Relaxed structures from a DFT study of B on O's site in Ga2O3 (R-3c)

They can include metastable forms and reference structures, such as a clean host or a free molecule. Learned potentials proposed many of the starting structures, and made any amorphous part.

A periodic cell (BGa76O113, atomic moments summing to 0.8 μB), relaxed in r2SCAN:
190
Lattice="7.4783 10.0743 4.4812 12.4638 -1.4392 -4.4812 -4.9855 11.5135 -4.4812" pbc="T T T"
O 8.352 11.575 -8.035
O 8.19 8.422 -7.914
O 5.763 10.204 -7.845
Ga 7.544 10.127 -7.101
Ga 7.491 7.196 -6.439
B 9.637 9.924 -6.371
Ga 5.013 11.5 -6.433
Ga 10.044 11.79 -6.131
O 9.225 4.389 -5.591
O 11.498 5.736 -5.605
O 6.5 5.753 -5.6
O 9.198 6.928 -5.599
O 4.234 7.062 -5.601
O 1.749 8.762 -5.603
O 6.767 8.783 -5.589
O 4.023 10.072 -5.604
O 1.736 11.373 -5.602
O 6.787 11.366 -5.6
O 11.862 11.431 -5.566
O 4.241 13.064 -5.594
O 9.161 13.283 -5.56
O 6.491 14.401 -5.6
O 11.489 14.398 -5.596
O 9.219 15.766 -5.613
O 11.902 8.706 -5.526
Ga 9.99 8.585 -4.896
Ga 7.489 4.313 -4.774
Ga 12.478 4.328 -4.779
Ga 0.019 8.625 -4.771
Ga 4.991 8.623 -4.789
Ga 2.491 12.936 -4.775
Ga 7.448 12.969 -4.754
Ga 9.98 17.301 -4.778
Ga 12.527 12.999 -4.738
Ga -2.519 9.937 -4.254
Ga 12.406 1.496 -4.245
Ga 9.97 5.737 -4.184
Ga 5.001 5.753 -4.187
Ga 2.501 10.067 -4.186
Ga 4.978 14.392 -4.189
Ga 9.97 14.439 -4.161
Ga 12.476 18.709 -4.187
Ga 7.409 10.049 -4.146
Ga 12.494 10.079 -4.144
O 8.463 -0.008 -3.356
O 10.708 1.314 -3.362
O 13.213 3.036 -3.376
O 5.962 4.311 -3.35
O 10.952 4.315 -3.355
O 3.266 5.616 -3.362
O 8.233 5.609 -3.352
O 13.223 5.646 -3.37
O 0.781 7.313 -3.363
O 5.753 7.327 -3.368
O 10.725 7.335 -3.394
O -1.499 8.569 -3.365
O 3.483 8.625 -3.366
O 8.456 8.649 -3.393
O 0.762 9.934 -3.373
O 5.711 9.946 -3.352
O 3.251 11.637 -3.364
O 8.275 11.608 -3.436
O 5.971 12.946 -3.361
O 10.952 12.963 -3.373
O 3.24 14.249 -3.367
O 13.242 14.263 -3.35
O 15.717 15.929 -3.372
O 5.747 15.957 -3.37
O 10.737 15.977 -3.354
O 8.461 17.274 -3.359
O 13.432 17.26 -3.357
O 10.735 18.585 -3.361
O 8.224 2.997 -3.341
O 13.482 8.641 -3.327
O 10.761 9.964 -3.342
O 13.246 11.651 -3.318
O 0.956 12.907 -3.347
O -1.767 14.231 -3.292
O 8.23 14.264 -3.334
O -1.889 11.341 -3.121
Ga 14.942 2.943 -2.554
Ga 4.98 2.877 -2.512
Ga 9.965 2.878 -2.531
Ga -2.494 7.154 -2.526
Ga 2.518 7.184 -2.536
Ga 7.492 7.192 -2.546
Ga 12.462 7.21 -2.544
Ga 0.024 11.462 -2.451
Ga 4.975 11.517 -2.52
Ga 9.991 11.512 -2.532
Ga 14.973 11.504 -2.512
Ga 2.495 15.826 -2.542
Ga 7.481 15.837 -2.531
Ga 12.471 15.827 -2.527
Ga 9.969 20.15 -2.538
Ga 2.499 4.319 -1.958
Ga 9.982 8.648 -2
Ga 17.451 12.924 -1.956
Ga 4.998 17.25 -1.967
Ga 4.971 -0.003 -1.921
Ga 7.467 4.302 -1.942
Ga 12.462 4.331 -1.948
Ga 0.038 8.593 -1.946
Ga 4.986 8.623 -1.941
Ga 14.961 8.637 -1.936
Ga 2.5 12.95 -1.943
Ga 12.478 12.943 -1.928
Ga 7.486 12.959 -1.939
Ga 0.001 17.267 -1.948
Ga 9.976 17.272 -1.949
O 1.508 2.903 -1.168
O 4.215 18.803 -1.161
O 6.479 2.856 -1.106
O -0.753 4.2 -1.136
O 4.22 4.158 -1.099
O 9.207 4.18 -1.117
O 1.749 5.884 -1.126
O 6.725 5.876 -1.122
O 11.702 5.895 -1.133
O 16.703 5.884 -1.122
O 4.027 7.174 -1.124
O 8.996 7.203 -1.145
O 13.974 7.208 -1.111
O 1.782 8.488 -1.125
O 6.729 8.499 -1.132
O 11.704 8.505 -1.124
O 16.694 8.493 -1.116
O 4.244 10.197 -1.115
O 9.223 10.201 -1.131
O 14.205 10.203 -1.093
O 1.576 11.517 -1.096
O 6.519 11.508 -1.141
O 11.492 11.516 -1.102
O 16.468 11.503 -1.112
O 4.245 12.817 -1.127
O 9.222 12.816 -1.132
O 14.206 12.819 -1.096
O 1.777 14.532 -1.117
O 6.728 14.522 -1.122
O 11.712 14.516 -1.124
O 4.022 15.821 -1.134
O 9.003 15.833 -1.123
O 1.735 17.125 -1.131
O 6.734 17.136 -1.126
O 6.494 20.126 -1.114
O 4.171 1.517 -1.026
Ga 2.393 1.46 -0.257
Ga 4.998 5.733 -0.295
Ga 9.968 5.762 -0.312
Ga 2.511 10.065 -0.282
Ga 7.491 10.065 -0.304
Ga 12.464 10.064 -0.283
Ga 17.446 10.061 -0.3
Ga 4.998 14.386 -0.3
Ga 9.976 14.39 -0.3
Ga 2.468 18.682 -0.315
Ga 4.96 2.84 0.329
Ga 2.499 7.203 0.286
Ga 7.481 7.19 0.282
Ga 12.465 7.195 0.289
Ga 4.996 11.504 0.298
Ga 9.98 11.508 0.293
Ga 14.95 11.505 0.315
Ga 2.524 15.817 0.296
Ga 7.484 15.83 0.292
O 5.733 4.423 1.123
O 8.459 5.745 1.102
O 3.483 5.764 1.109
O 5.75 7.052 1.117
O 10.727 7.06 1.108
O 3.264 8.757 1.122
O 8.237 8.758 1.109
O 13.212 8.761 1.131
O 5.977 10.059 1.099
O 10.955 10.071 1.128
O 3.272 11.379 1.14
O 8.246 11.373 1.108
O 5.754 13.078 1.1
O 10.738 13.073 1.12
O 3.486 14.372 1.118
O 8.467 14.389 1.097
O 5.751 15.68 1.114
O 13.208 11.378 1.156
Ga 4.997 8.629 1.942
Ga 9.971 8.63 1.922
Ga 7.49 12.945 1.917
Ga 7.48 10.075 2.53
O 6.493 8.629 3.344
O 6.676 11.65 3.287
O 9.221 9.92 3.368

A periodic cell (BGa76O113, charge +2, atomic moments summing to 0.8 μB), relaxed in r2SCAN:
190
Lattice="7.4783 10.0743 4.4812 12.4638 -1.4392 -4.4812 -4.9855 11.5135 -4.4812" pbc="T T T"
O 8.543 11.449 -7.983
O 5.732 10.207 -7.868
O 8.282 8.569 -7.809
Ga 7.424 10.09 -7.089
Ga 7.495 7.203 -6.427
Ga 5.002 11.522 -6.434
O 9.227 4.473 -5.604
O 6.511 5.772 -5.601
O 11.489 5.782 -5.603
O 4.246 7.081 -5.61
O 9.221 7.094 -5.6
O 1.747 8.78 -5.601
O 6.797 8.816 -5.602
O 11.706 8.79 -5.612
O 4.036 10.084 -5.606
O 1.761 11.386 -5.606
O 6.826 11.363 -5.644
O 4.254 13.077 -5.598
O 6.498 14.405 -5.603
O 11.478 14.352 -5.61
O 9.214 15.677 -5.587
O 11.749 11.37 -5.488
O 9.218 13.071 -5.479
Ga 9.813 11.194 -5.422
Ga 7.5 4.332 -4.773
Ga 12.462 4.336 -4.782
Ga 0.005 8.649 -4.78
Ga 4.992 8.642 -4.784
Ga 9.967 8.649 -4.758
Ga 2.505 12.955 -4.779
Ga 7.452 12.994 -4.755
Ga 9.969 17.256 -4.782
Ga 12.498 12.968 -4.742
Ga 12.465 1.466 -4.236
Ga 5 5.772 -4.192
Ga 9.988 5.765 -4.185
Ga -2.495 10.062 -4.24
Ga 2.484 10.082 -4.181
Ga 4.979 14.4 -4.182
Ga 12.454 18.698 -4.212
Ga 7.429 10.05 -4.118
Ga 12.526 10.085 -4.136
Ga 9.969 14.397 -4.138
O -1.758 11.728 -3.478
O 8.483 0.005 -3.366
O 10.765 1.299 -3.355
O 8.252 3.012 -3.358
O 5.981 4.335 -3.362
O 10.969 4.315 -3.369
O 3.259 5.648 -3.365
O 8.251 5.632 -3.36
O 13.226 5.611 -3.36
O 5.756 7.345 -3.378
O 10.734 7.348 -3.364
O 0.754 7.351 -3.367
O 3.477 8.645 -3.364
O 13.46 8.621 -3.354
O -1.514 8.667 -3.368
O 0.735 9.982 -3.364
O 5.719 9.957 -3.363
O 8.294 11.604 -3.395
O 3.239 11.653 -3.363
O 5.978 12.936 -3.375
O 0.943 12.956 -3.35
O -1.841 14.123 -3.414
O 3.242 14.257 -3.363
O 13.234 14.277 -3.355
O 5.741 15.959 -3.357
O 10.743 15.964 -3.358
O 15.724 15.992 -3.367
O 8.467 17.269 -3.362
O 13.468 17.297 -3.355
O 10.735 18.578 -3.365
O 13.244 2.962 -3.348
O 8.468 8.647 -3.348
O 10.782 9.978 -3.299
O 13.256 11.663 -3.318
O 10.958 12.951 -3.331
O 8.223 14.261 -3.32
B -2.522 12.885 -3.03
Ga 5.026 2.886 -2.578
Ga 14.948 2.802 -2.476
Ga 9.985 2.881 -2.538
Ga -2.475 7.216 -2.538
Ga 2.485 7.224 -2.536
Ga 7.486 7.185 -2.529
Ga 12.472 7.187 -2.533
Ga -0.015 11.541 -2.486
Ga 4.968 11.521 -2.526
Ga 14.989 11.517 -2.525
Ga 2.483 15.826 -2.535
Ga 7.475 15.845 -2.526
Ga 12.479 15.847 -2.533
Ga 10.003 20.149 -2.541
Ga 10.002 11.527 -2.438
Ga 5.037 -0.045 -1.983
Ga 2.515 4.383 -1.986
Ga 0.008 8.658 -1.953
Ga -0.021 17.246 -1.95
Ga 7.494 4.315 -1.944
Ga 12.478 4.32 -1.949
Ga 4.977 8.62 -1.941
Ga 9.988 8.628 -1.927
Ga 14.964 8.63 -1.945
Ga 2.496 12.953 -1.941
Ga 7.472 12.977 -1.931
Ga 12.499 12.966 -1.927
Ga 17.453 12.979 -1.948
Ga 4.981 17.263 -1.947
Ga 9.977 17.282 -1.948
O 4.284 1.554 -1.187
O 1.498 2.936 -1.192
O 6.503 2.871 -1.128
O -0.746 4.201 -1.132
O 4.219 4.155 -1.107
O 9.223 4.183 -1.119
O 1.73 5.898 -1.126
O 6.718 5.877 -1.122
O 11.71 5.886 -1.127
O 16.691 5.87 -1.124
O 4.004 7.177 -1.119
O 8.994 7.192 -1.122
O 13.984 7.187 -1.124
O 1.739 8.509 -1.122
O 6.719 8.5 -1.135
O 11.721 8.506 -1.11
O 16.706 8.498 -1.133
O 4.24 10.201 -1.123
O 9.227 10.2 -1.105
O 14.223 10.203 -1.119
O 1.529 11.514 -1.109
O 6.516 11.513 -1.135
O 11.506 11.534 -1.085
O 16.491 11.526 -1.121
O 4.241 12.827 -1.126
O 9.211 12.828 -1.109
O 14.227 12.836 -1.104
O 1.75 14.52 -1.113
O 6.716 14.535 -1.113
O 11.72 14.531 -1.112
O 4.001 15.836 -1.118
O 8.998 15.848 -1.122
O 1.72 17.13 -1.122
O 6.721 17.155 -1.123
O 4.217 18.843 -1.129
O 6.489 20.157 -1.133
Ga 2.49 1.44 -0.884
Ga 4.982 5.733 -0.289
Ga 9.974 5.751 -0.297
Ga 2.506 10.063 -0.297
Ga 7.478 10.063 -0.313
Ga 12.489 10.074 -0.304
Ga 17.452 10.077 -0.313
Ga 4.984 14.404 -0.295
Ga 9.977 14.411 -0.307
Ga 2.482 18.693 -0.307
Ga 4.982 2.855 0.269
Ga 2.501 7.167 0.302
Ga 7.467 7.178 0.287
Ga 12.477 7.186 0.287
Ga 4.98 11.515 0.286
Ga 9.981 11.518 0.289
Ga 14.979 11.519 0.294
Ga 2.509 15.842 0.3
Ga 7.48 15.855 0.289
O 5.72 4.412 1.121
O 3.455 5.695 1.125
O 8.453 5.75 1.121
O 5.731 7.042 1.116
O 10.734 7.052 1.111
O 3.248 8.747 1.113
O 8.22 8.755 1.092
O 13.24 8.758 1.115
O 5.959 10.066 1.104
O 10.951 10.076 1.128
O 3.259 11.378 1.122
O 8.246 11.396 1.127
O 13.243 11.375 1.107
O 5.736 13.086 1.109
O 10.736 13.081 1.133
O 3.488 14.406 1.126
O 8.468 14.415 1.096
O 5.75 15.718 1.122
Ga 4.973 8.61 1.929
Ga 9.964 8.605 1.89
Ga 7.462 12.984 1.891
Ga 7.419 10.059 2.484
O 9.18 9.902 3.276
O 6.498 8.623 3.357
O 6.738 11.647 3.355

A periodic cell (BGa76O113, charge +5), relaxed in r2SCAN:
190
Lattice="7.4783 10.0743 4.4812 12.4638 -1.4392 -4.4812 -4.9855 11.5135 -4.4812" pbc="T T T"
O 5.627 10.202 -7.918
O 8.249 8.535 -7.802
O 8.442 11.505 -7.757
Ga 7.339 10.082 -7.285
Ga 10.072 11.687 -6.55
Ga 4.816 11.553 -6.517
Ga 7.523 7.212 -6.446
O 6.557 11.475 -5.72
O 9.196 4.468 -5.61
O 6.509 5.826 -5.577
O 11.462 5.761 -5.597
O 4.242 7.091 -5.605
O 9.202 7.121 -5.574
O 1.732 8.751 -5.591
O 11.657 8.764 -5.584
O 6.906 9.162 -5.572
O 3.993 10.062 -5.622
O 1.73 11.375 -5.598
O 11.679 11.389 -5.603
O 4.19 13.093 -5.596
O 9.196 13.054 -5.596
O 6.474 14.391 -5.61
O 11.465 14.373 -5.605
O 9.192 15.675 -5.588
Ga 7.461 4.331 -4.769
Ga 12.457 4.312 -4.787
Ga -0.012 8.634 -4.783
Ga 4.957 8.643 -4.782
B 6.874 10.452 -4.768
Ga 2.467 12.951 -4.769
Ga 7.455 12.978 -4.825
Ga 12.471 12.954 -4.772
Ga 9.948 17.253 -4.78
Ga 10.049 8.482 -4.596
Ga 12.427 1.462 -4.177
Ga 9.978 5.684 -4.189
Ga 4.973 5.78 -4.184
Ga -2.483 10.07 -4.176
Ga 2.466 10.075 -4.199
Ga 12.473 10.065 -4.198
Ga 4.974 14.379 -4.192
Ga 9.982 14.393 -4.188
Ga 12.397 18.681 -4.22
O 8.075 11.029 -4.071
O 5.88 10.136 -3.668
O 8.387 -0.017 -3.394
O 10.674 1.309 -3.396
O 8.209 2.996 -3.361
O 13.209 2.998 -3.359
O 10.954 4.285 -3.365
O 5.959 4.35 -3.354
O 3.239 5.649 -3.375
O 8.252 5.572 -3.359
O 13.219 5.602 -3.361
O 0.742 7.33 -3.367
O 5.754 7.405 -3.378
O -1.524 8.635 -3.354
O 13.42 8.617 -3.367
O 0.733 9.946 -3.356
O 10.697 9.927 -3.404
O 3.232 11.633 -3.363
O 13.182 11.647 -3.355
O 6.017 12.938 -3.361
O 10.938 12.943 -3.366
O 0.958 12.957 -3.359
O 8.238 14.159 -3.355
O -1.757 14.325 -3.414
O 10.735 15.958 -3.361
O 15.712 15.984 -3.352
O 8.451 17.247 -3.364
O 10.69 18.564 -3.371
O 10.745 7.24 -3.294
O 8.508 8.488 -3.293
O 3.515 8.671 -3.341
O -1.791 11.663 -3.293
O 3.253 14.233 -3.335
O 13.216 14.275 -3.35
O 5.742 15.929 -3.347
O 13.462 17.338 -3.303
Ga 2.458 7.192 -2.554
Ga 7.575 9.969 -2.58
Ga 4.944 11.562 -2.561
Ga 4.983 2.9 -2.538
Ga 9.946 2.877 -2.542
Ga 14.94 2.948 -2.546
Ga 7.47 7.065 -2.541
Ga -2.484 7.182 -2.549
Ga 12.505 7.16 -2.513
Ga -0.007 11.512 -2.539
Ga 10.157 11.489 -2.476
Ga 14.918 11.526 -2.527
Ga 2.487 15.797 -2.509
Ga 7.47 15.84 -2.54
Ga 12.476 15.857 -2.534
Ga 9.922 20.117 -2.544
Ga 12.438 4.312 -1.952
Ga -0.019 8.638 -1.953
Ga 14.919 8.638 -1.951
Ga 9.965 17.259 -1.954
Ga 4.985 0.005 -1.932
Ga 2.483 4.33 -1.943
Ga 7.474 4.283 -1.931
Ga 10 8.494 -1.853
Ga 4.887 8.555 -1.881
Ga 2.481 12.945 -1.945
Ga 12.484 12.993 -1.935
Ga 17.427 12.961 -1.937
Ga 7.458 13.079 -1.886
Ga -0.006 17.256 -1.935
Ga 4.979 17.26 -1.914
O 6.735 11.375 -1.403
O 6.72 8.705 -1.287
O 9.098 10.143 -1.281
O 16.663 8.499 -1.166
O 4.285 10.226 -1.165
O 16.441 11.515 -1.152
O 9.215 12.753 -1.191
O 4.217 1.567 -1.125
O 1.487 2.878 -1.115
O 6.478 2.879 -1.112
O -0.773 4.18 -1.133
O 4.221 4.188 -1.129
O 9.201 4.174 -1.109
O 1.72 5.885 -1.128
O 6.71 5.915 -1.121
O 11.702 5.874 -1.101
O 16.682 5.877 -1.128
O 3.977 7.148 -1.113
O 13.966 7.186 -1.121
O 1.732 8.503 -1.145
O 11.709 8.499 -1.105
O 14.173 10.211 -1.124
O 1.492 11.507 -1.125
O 11.482 11.51 -1.088
O 4.275 12.786 -1.114
O 14.189 12.839 -1.114
O 1.738 14.506 -1.108
O 11.709 14.54 -1.121
O 6.692 14.552 -1.096
O 3.99 15.828 -1.092
O 8.978 15.806 -1.146
O 1.714 17.136 -1.103
O 6.718 17.137 -1.113
O 4.215 18.85 -1.106
O 6.477 20.168 -1.102
O 8.947 7.148 -1.041
Ga 17.398 10.08 -0.351
Ga 2.495 1.457 -0.35
Ga 4.976 5.736 -0.275
Ga 9.982 5.705 -0.257
Ga 2.471 10.061 -0.313
Ga 12.467 10.055 -0.264
Ga 4.96 14.399 -0.268
Ga 9.976 14.402 -0.301
Ga 2.479 18.687 -0.304
Ga 7.446 10.09 -0.029
Ga 4.994 2.892 0.282
Ga 2.473 7.194 0.289
Ga 12.445 7.172 0.313
Ga 14.916 11.524 0.292
Ga 9.991 11.558 0.349
Ga 2.492 15.836 0.313
Ga 7.473 15.838 0.305
Ga 7.516 7.116 0.364
Ga 4.868 11.524 0.359
O 5.742 4.459 1.127
O 3.483 5.783 1.128
O 10.711 7.05 1.138
O 5.754 7.107 1.082
O 8.202 8.747 1.149
O 3.242 8.774 1.075
O 13.175 8.755 1.135
O 5.921 10.122 1.134
O 10.891 10.064 1.093
O 3.17 11.383 1.106
O 8.252 11.394 1.139
O 13.183 11.384 1.128
O 5.757 13.037 1.078
O 10.723 13.115 1.111
O 3.467 14.38 1.123
O 8.46 14.374 1.092
O 5.737 15.68 1.132
O 8.466 5.707 1.164
Ga 4.951 8.628 1.941
Ga 9.973 8.616 1.967
Ga 7.463 12.973 1.964
Ga 7.466 10.065 2.653
O 6.482 8.625 3.378
O 9.201 9.949 3.398
O 6.717 11.637 3.39

A periodic cell (BGa76O113, charge +4, atomic moments summing to 0.6 μB), relaxed in r2SCAN:
190
Lattice="7.4783 10.0743 4.4812 12.4638 -1.4392 -4.4812 -4.9855 11.5135 -4.4812" pbc="T T T"
O 5.734 10.201 -7.875
O 8.285 8.578 -7.787
O 8.579 11.496 -7.812
Ga 7.415 10.088 -7.094
Ga 7.494 7.197 -6.433
Ga 4.995 11.51 -6.437
O 9.221 4.474 -5.598
O 6.495 5.76 -5.613
O 11.485 5.79 -5.591
O 4.23 7.057 -5.612
O 9.221 7.086 -5.595
O 1.734 8.79 -5.608
O 6.801 8.804 -5.593
O 11.705 8.794 -5.615
O 4.037 10.069 -5.612
O 6.815 11.333 -5.638
O 1.78 11.386 -5.606
O 11.752 11.41 -5.555
O 4.269 13.067 -5.588
O 9.198 13.078 -5.566
O 6.501 14.405 -5.599
O 11.465 14.368 -5.619
O 9.206 15.684 -5.583
Ga 9.927 11.396 -5.105
Ga 7.489 4.327 -4.774
Ga 12.461 4.335 -4.777
Ga 4.966 8.621 -4.789
Ga -0.012 8.658 -4.781
Ga 2.514 12.959 -4.774
Ga 7.436 12.977 -4.795
Ga 12.518 13.007 -4.776
Ga 9.965 17.274 -4.791
Ga 10.067 8.513 -4.7
Ga 12.513 1.437 -4.223
Ga 9.98 5.716 -4.179
Ga 4.998 5.755 -4.196
Ga -2.498 10.117 -4.224
Ga 2.479 10.082 -4.18
Ga 12.572 10.096 -4.168
Ga 4.987 14.391 -4.185
Ga 9.952 14.43 -4.163
Ga 12.449 18.694 -4.217
Ga 7.377 10 -4.124
O 8.442 11.505 -3.615
O 10.737 10.036 -3.484
O 8.483 0.003 -3.367
O 8.26 3.008 -3.353
O 13.244 2.975 -3.361
O 5.977 4.321 -3.372
O 10.975 4.305 -3.361
O 3.255 5.614 -3.367
O 8.246 5.625 -3.365
O 13.23 5.614 -3.355
O 5.751 7.338 -3.393
O 0.753 7.356 -3.37
O 3.472 8.638 -3.37
O 8.502 8.64 -3.39
O 13.453 8.63 -3.355
O -1.521 8.686 -3.367
O 0.729 9.991 -3.363
O 3.244 11.646 -3.355
O 6.019 12.907 -3.368
O 10.896 12.893 -3.439
O 0.952 12.954 -3.364
O -1.807 14.138 -3.369
O 3.255 14.248 -3.361
O 13.211 14.267 -3.358
O 5.742 15.954 -3.359
O 10.737 15.963 -3.358
O 15.718 15.994 -3.364
O 8.465 17.277 -3.372
O 13.466 17.298 -3.354
O 10.726 18.583 -3.375
O 10.788 1.286 -3.348
O 10.744 7.322 -3.324
O 5.707 9.949 -3.35
O -1.81 11.739 -3.324
O 13.247 11.672 -3.325
B -2.495 12.942 -3.348
O 8.219 14.231 -3.323
Ga 5.056 2.873 -2.558
Ga 14.948 2.824 -2.507
Ga 9.997 2.859 -2.538
Ga -2.471 7.229 -2.54
Ga 2.482 7.22 -2.538
Ga 7.472 7.167 -2.542
Ga 12.501 7.185 -2.522
Ga 4.965 11.514 -2.523
Ga 14.997 11.515 -2.528
Ga -0.018 11.553 -2.505
Ga 2.472 15.818 -2.545
Ga 7.473 15.863 -2.541
Ga 12.472 15.852 -2.54
Ga 10 20.15 -2.542
Ga 9.998 11.516 -2.438
Ga 12.472 4.326 -1.951
Ga 14.984 8.633 -1.957
Ga 0.013 8.658 -1.964
Ga -0.023 17.252 -1.964
Ga 9.966 17.295 -1.959
Ga 5.057 -0.048 -1.941
Ga 7.505 4.305 -1.939
Ga 2.508 4.4 -1.948
Ga 4.966 8.609 -1.947
Ga 9.963 8.579 -1.891
Ga 2.508 12.952 -1.949
Ga 7.429 13.044 -1.894
Ga 12.521 12.964 -1.937
Ga 17.452 12.985 -1.932
Ga 4.972 17.259 -1.937
Ga 2.49 1.435 -1.721
O 4.267 1.53 -1.159
O 1.525 2.93 -1.156
O 6.72 8.482 -1.166
O 6.507 2.861 -1.136
O -0.742 4.199 -1.128
O 4.223 4.151 -1.118
O 9.229 4.175 -1.118
O 1.722 5.914 -1.129
O 6.719 5.867 -1.13
O 11.712 5.904 -1.122
O 16.683 5.875 -1.134
O 4.001 7.168 -1.131
O 8.977 7.171 -1.122
O 13.972 7.214 -1.12
O 1.742 8.517 -1.129
O 16.721 8.504 -1.145
O 11.693 8.565 -1.112
O 4.264 10.204 -1.116
O 9.207 10.194 -1.148
O 14.245 10.204 -1.132
O 1.528 11.519 -1.111
O 6.586 11.51 -1.14
O 11.501 11.506 -1.13
O 16.499 11.527 -1.12
O 4.263 12.82 -1.128
O 9.206 12.829 -1.145
O 14.229 12.829 -1.107
O 1.763 14.515 -1.118
O 11.685 14.479 -1.112
O 6.696 14.569 -1.103
O 3.996 15.837 -1.111
O 8.978 15.86 -1.14
O 1.712 17.12 -1.124
O 6.713 17.167 -1.126
O 4.21 18.85 -1.124
O 6.476 20.178 -1.113
Ga 4.985 5.723 -0.299
Ga 9.976 5.735 -0.289
Ga 7.451 10.013 -0.318
Ga 2.519 10.061 -0.306
Ga 12.544 10.082 -0.308
Ga 17.464 10.084 -0.307
Ga 4.969 14.41 -0.275
Ga 9.946 14.451 -0.312
Ga 2.477 18.677 -0.311
Ga 9.975 11.516 0.147
Ga 4.951 2.838 0.259
Ga 2.5 7.173 0.297
Ga 7.463 7.155 0.289
Ga 12.463 7.191 0.296
Ga 4.985 11.524 0.294
Ga 14.994 11.523 0.295
Ga 2.511 15.844 0.298
Ga 7.463 15.874 0.294
O 5.712 4.404 1.111
O 3.457 5.703 1.113
O 8.455 5.743 1.124
O 5.729 7.048 1.105
O 10.722 7.067 1.107
O 3.253 8.754 1.104
O 8.208 8.763 1.074
O 13.204 8.777 1.117
O 5.993 10.085 1.105
O 3.259 11.382 1.11
O 13.235 11.362 1.087
O 5.752 13.083 1.107
O 3.487 14.406 1.129
O 8.477 14.42 1.081
O 5.744 15.721 1.137
O 10.843 10.158 1.231
O 8.365 11.435 1.239
O 10.711 12.963 1.219
Ga 4.974 8.611 1.926
Ga 9.925 8.584 1.924
Ga 7.458 13.024 1.927
Ga 7.401 10.047 2.531
O 9.159 9.928 3.33
O 6.492 8.606 3.357
O 6.757 11.647 3.378

A periodic cell (BGa32O47, charge +4, atomic moments summing to 0.7 μB), relaxed in r2SCAN:
80
Lattice="-4.9855 -8.6352 0 -9.971 0 0 -4.9855 -2.8784 -8.9624" pbc="T T T"
Ga -14.96 -8.601 -8.62
Ga -9.941 -8.537 -8.624
Ga -12.445 -4.344 -8.617
Ga -7.551 -4.317 -8.579
Ga -5.002 -2.838 -8.479
O -8.991 -10.028 -7.855
O -14.193 -4.418 -7.871
O -11.719 -2.751 -7.861
O -6.76 -2.736 -7.87
O -13.971 -10.057 -7.841
O -16.703 -8.737 -7.804
O -11.673 -8.749 -7.833
O -14.195 -7.028 -7.823
O -11.479 -5.732 -7.78
O -6.498 -5.706 -7.835
O -9.241 -4.413 -7.765
O -9.192 -7.029 -7.741
Ga -12.471 -7.191 -6.997
Ga -7.435 -7.155 -6.971
Ga -9.995 -2.818 -6.982
Ga -17.508 -10.066 -6.434
Ga -12.419 -10.096 -6.438
Ga -14.937 -5.66 -6.434
Ga -9.954 -5.69 -6.266
O -15.751 -10.193 -5.616
O -13.163 -8.506 -5.603
O -10.964 -7.16 -5.572
O -15.929 -7.126 -5.601
O -13.232 -5.834 -5.583
O -5.673 -4.038 -5.585
O -8.426 -2.859 -5.582
B -4.975 -2.843 -5.56
O -10.652 -10.262 -5.538
O -8.259 -8.537 -5.527
O -8.193 -5.841 -5.53
O -10.774 -4.132 -5.544
O -13.56 -2.829 -5.532
Ga -14.944 -8.612 -4.925
Ga -10.002 -8.572 -4.814
Ga -12.521 -4.279 -4.719
Ga -7.417 -4.249 -4.707
Ga -12.439 -7.168 -4.181
Ga -7.466 -7.158 -4.165
Ga -9.976 -2.874 -4.185
O -6.493 -8.623 -3.389
O -14.178 -7.291 -3.398
O -9.2 -1.289 -3.406
O -11.42 -8.669 -3.335
O -9.21 -7.393 -3.332
O -11.694 -5.606 -3.335
O -6.685 -5.616 -3.299
O -8.96 -4.286 -3.334
O -3.979 -4.298 -3.277
O -11.709 -2.955 -3.303
O -6.687 -2.989 -3.283
Ga -4.889 -2.737 -2.76
Ga -4.949 -5.77 -2.519
Ga -9.946 -5.726 -2.536
Ga -7.52 -1.434 -2.541
Ga -2.348 -1.39 -2.425
Ga -14.912 -8.601 -2.183
Ga -9.99 -8.503 -1.859
Ga -12.415 -4.35 -1.903
Ga -7.489 -4.314 -1.898
O -5.805 -1.512 -1.25
O -8.239 -8.793 -1.147
O -10.74 -7.003 -1.087
O -13.467 -5.737 -1.093
O -8.462 -5.75 -1.115
O -10.705 -4.427 -1.098
O -5.696 -4.364 -1.128
O -3.321 -2.752 -1.146
O -8.189 -2.7 -1.096
O -13.286 -8.726 -1.048
O -5.695 -7.186 -1.012
O -10.858 -1.333 -1.03
Ga -7.52 -7.166 -0.287
Ga -12.442 -7.132 -0.265
Ga -9.937 -2.903 -0.284
Ga -4.987 -2.875 -0.042
